Relaxed structures: Hg3SSe2

In Hg3SSe2, a fraction x of the Se atoms was replaced by Te. Every composition used one cell of 12 atoms with 4 of these sites, and the atoms and the lattice relaxed.

Hg3SSe2 (Cc), relaxed in BEEF-vdW (VASP):
{"group": "Cc", "cell": {"a": 7.653, "b": 13.268, "c": 7.649, "beta": 109.4}, "sites": [["Hg", "4a", 0.0003, 0.078, 0.9991], ["Hg", "4a", 0.0033, 0.2432, 0.5127], ["Hg", "4a", 0.0146, 0.4167, 0.0137], ["S", "4a", 0.3805, 0.4189, 0.1334], ["Se", "4a", 0.3804, 0.0845, 0.1335], ["Se", "4a", 0.3818, 0.2523, 0.6332]]}

Hg3SSe2 (Cc), relaxed in r2SCAN+D3(BJ)-ATM (our DFT code):
{"group": "Cc", "cell": {"a": 7.433, "b": 12.889, "c": 7.431, "beta": 109.4}, "sites": [["Hg", "4a", 0.0006, 0.078, 0.9986], ["Hg", "4a", 0.003, 0.243, 0.5126], ["Hg", "4a", 0.0146, 0.4167, 0.0143], ["S", "4a", 0.3804, 0.419, 0.1332], ["Se", "4a", 0.3806, 0.0847, 0.1338], ["Se", "4a", 0.3818, 0.2524, 0.6331]]}

Hg6S2TeSe3 (P1), relaxed in r2SCAN+D3(BJ)-ATM (our DFT code):
12
Lattice="3.7508 -6.5163 0.0068 3.7524 6.5172 0.0071 -2.4909 -0.0001 7.077" pbc="T T T"
Hg 3.81 -5.502 0.08
Se 3.74 -1.138 2.593
S -0.005 1.058 2.623
Se 3.73 3.325 2.602
Hg 2.475 1.085 3.349
Hg 2.507 -3.355 3.458
Hg 2.491 5.512 3.552
Se 2.48 -3.315 6.134
S -1.265 -1.034 6.125
Te 2.475 1.106 6.147
Hg 1.14 -1.2 6.993
Hg 1.22 3.463 7.016

Hg6S2TeSe3 (P1), relaxed in HSE06 (our DFT code):
12
Lattice="3.7645 -6.5484 0.0119 3.7664 6.5495 0.0118 -2.4909 -0.0004 7.0904" pbc="T T T"
Hg 3.834 -5.525 0.053
Se 3.758 -1.13 2.615
S -0.009 1.068 2.612
Se 3.751 3.326 2.618
Hg 2.458 1.091 3.372
Hg 2.527 -3.36 3.471
Hg 2.521 5.529 3.55
S -1.26 -1.052 6.137
Se 2.5 -3.316 6.156
Te 2.494 1.106 6.17
Hg 1.145 -1.198 7.029
Hg 1.235 3.466 7.04

Hg3STeSe (Cc), relaxed in PBEsol (our DFT code):
{"group": "Cc", "cell": {"a": 7.545, "b": 13.107, "c": 7.538, "beta": 109.22}, "sites": [["Hg", "4a", 0.0071, 0.2357, 0.5082], ["Hg", "4a", 0.0227, 0.4074, 0.0257], ["Hg", "4a", 0.4894, 0.423, 0.4923], ["S", "4a", 0.3802, 0.4196, 0.1324], ["Se", "4a", 0.38, 0.2564, 0.6335], ["Te", "4a", 0.3816, 0.086, 0.1334]]}

Hg3STeSe (Cc), relaxed in BEEF-vdW (VASP):
{"group": "Cc", "cell": {"a": 7.806, "b": 13.556, "c": 7.801, "beta": 109.29}, "sites": [["Hg", "4a", 0.0061, 0.2358, 0.5085], ["Hg", "4a", 0.0218, 0.4069, 0.0253], ["Hg", "4a", 0.4913, 0.4224, 0.4924], ["S", "4a", 0.3799, 0.4199, 0.1321], ["Se", "4a", 0.3796, 0.2565, 0.6336], ["Te", "4a", 0.3822, 0.0857, 0.1336]]}

Hg3STeSe (Cc), relaxed in r2SCAN+D3(BJ)-ATM (our DFT code):
{"group": "Cc", "cell": {"a": 7.581, "b": 13.163, "c": 7.577, "beta": 109.29}, "sites": [["Hg", "4a", 0.0073, 0.2352, 0.5083], ["Hg", "4a", 0.0211, 0.4067, 0.0272], ["Hg", "4a", 0.491, 0.4233, 0.4908], ["S", "4a", 0.3794, 0.42, 0.1315], ["Se", "4a", 0.3798, 0.2574, 0.6336], ["Te", "4a", 0.3823, 0.0863, 0.1341]]}

Hg3STeSe (Cc), relaxed in B3PW91 (VASP):
{"group": "Cc", "cell": {"a": 7.651, "b": 13.269, "c": 7.639, "beta": 109.34}, "sites": [["Hg", "4a", 0.0064, 0.2366, 0.5079], ["Hg", "4a", 0.0228, 0.4079, 0.0247], ["Hg", "4a", 0.4901, 0.4223, 0.4945], ["S", "4a", 0.3805, 0.4193, 0.1326], ["Se", "4a", 0.3797, 0.2556, 0.6329], ["Te", "4a", 0.3814, 0.0857, 0.1329]]}

Hg3STeSe (Cc), relaxed in HSE06 (our DFT code):
{"group": "Cc", "cell": {"a": 7.614, "b": 13.214, "c": 7.6, "beta": 109.28}, "sites": [["Hg", "4a", 0.0067, 0.2364, 0.5081], ["Hg", "4a", 0.0231, 0.4075, 0.0249], ["Hg", "4a", 0.4897, 0.4225, 0.4941], ["S", "4a", 0.3804, 0.4193, 0.1326], ["Se", "4a", 0.3797, 0.2558, 0.6331], ["Te", "4a", 0.3814, 0.0856, 0.1328]]}

Hg3STeSe (Cc), relaxed in LDA (CP2K):
{"group": "Cc", "cell": {"a": 7.493, "b": 13.007, "c": 7.485, "beta": 109.29}, "sites": [["Hg", "4a", 0.0079, 0.2349, 0.5082], ["Hg", "4a", 0.0231, 0.4067, 0.0263], ["Hg", "4a", 0.4884, 0.423, 0.4918], ["S", "4a", 0.3802, 0.4198, 0.1323], ["Se", "4a", 0.38, 0.2568, 0.6338], ["Te", "4a", 0.3814, 0.0862, 0.133]]}

Hg6S2Te3Se (P1), relaxed in r2SCAN+D3(BJ)-ATM (our DFT code):
12
Lattice="3.831 -6.6474 0.0073 3.8302 6.647 0.0032 -2.5468 -0.0021 7.2216" pbc="T T T"
Hg 3.858 -5.596 0.059
S -0.026 1.068 2.642
Te 3.821 -1.181 2.653
Te 3.806 3.398 2.651
Hg 2.407 1.1 3.429
Hg 2.596 -3.533 3.613
Hg 2.584 5.708 3.715
Se 2.546 -3.405 6.281
S -1.279 -1.017 6.278
Te 2.52 1.128 6.251
Hg 1.188 -1.23 7.054
Hg 1.273 3.543 7.06

Hg6S2Te3Se (P1), relaxed in HSE06 (our DFT code):
12
Lattice="3.8474 -6.6809 0.0069 3.8466 6.6804 0.0044 -2.557 -0.0012 7.2357" pbc="T T T"
Hg 3.902 -5.623 0.032
S -0.026 1.08 2.642
Te 3.831 -1.171 2.667
Te 3.823 3.398 2.664
Hg 2.397 1.107 3.468
Hg 2.613 -3.539 3.609
Hg 2.603 5.727 3.695
Se 2.559 -3.404 6.288
S -1.285 -1.039 6.277
Te 2.539 1.13 6.283
Hg 1.179 -1.227 7.082
Hg 1.273 3.55 7.085

Hg3STe2 (Cc), relaxed in PBEsol (our DFT code):
{"group": "Cc", "cell": {"a": 7.702, "b": 13.365, "c": 7.69, "beta": 109.26}, "sites": [["Hg", "4a", 0.0283, 0.4174, 0.0202], ["Hg", "4a", 0.4931, 0.4263, 0.4881], ["Hg", "4a", 0.4978, 0.2669, 0.0179], ["S", "4a", 0.3805, 0.4232, 0.1332], ["Te", "4a", 0.3802, 0.0868, 0.1333], ["Te", "4a", 0.3811, 0.2537, 0.6328]]}

Hg3STe2 (Cc), relaxed in r2SCAN+D3(BJ)-ATM (our DFT code):
{"group": "Cc", "cell": {"a": 7.74, "b": 13.426, "c": 7.732, "beta": 109.29}, "sites": [["Hg", "4a", 0.027, 0.4171, 0.0212], ["Hg", "4a", 0.4942, 0.4263, 0.4868], ["Hg", "4a", 0.4981, 0.2674, 0.0182], ["S", "4a", 0.3799, 0.4236, 0.1325], ["Te", "4a", 0.3806, 0.087, 0.1338], ["Te", "4a", 0.3812, 0.2543, 0.633]]}

Hg3STe2 (Cc), relaxed in B3PW91 (VASP):
{"group": "Cc", "cell": {"a": 7.811, "b": 13.533, "c": 7.793, "beta": 109.32}, "sites": [["Hg", "4a", 0.028, 0.4173, 0.0195], ["Hg", "4a", 0.4934, 0.4259, 0.4905], ["Hg", "4a", 0.4982, 0.2654, 0.0176], ["S", "4a", 0.3805, 0.4222, 0.133], ["Te", "4a", 0.38, 0.086, 0.1326], ["Te", "4a", 0.3808, 0.2533, 0.6323]]}

Hg3STe2 (Cc), relaxed in HSE06 (our DFT code):
{"group": "Cc", "cell": {"a": 7.774, "b": 13.478, "c": 7.752, "beta": 109.21}, "sites": [["Hg", "4a", 0.0285, 0.4174, 0.0199], ["Hg", "4a", 0.493, 0.4261, 0.49], ["Hg", "4a", 0.4982, 0.2658, 0.0178], ["S", "4a", 0.3805, 0.4223, 0.1329], ["Te", "4a", 0.3799, 0.0861, 0.1327], ["Te", "4a", 0.3808, 0.2533, 0.6323]]}

Hg3STe2 (Cc), relaxed in LDA (CP2K):
{"group": "Cc", "cell": {"a": 7.653, "b": 13.276, "c": 7.643, "beta": 109.29}, "sites": [["Hg", "4a", 0.0288, 0.4171, 0.0206], ["Hg", "4a", 0.4925, 0.4273, 0.4874], ["Hg", "4a", 0.4978, 0.2673, 0.0183], ["S", "4a", 0.3804, 0.4232, 0.1333], ["Te", "4a", 0.3799, 0.0867, 0.1332], ["Te", "4a", 0.3814, 0.2542, 0.6327]]}
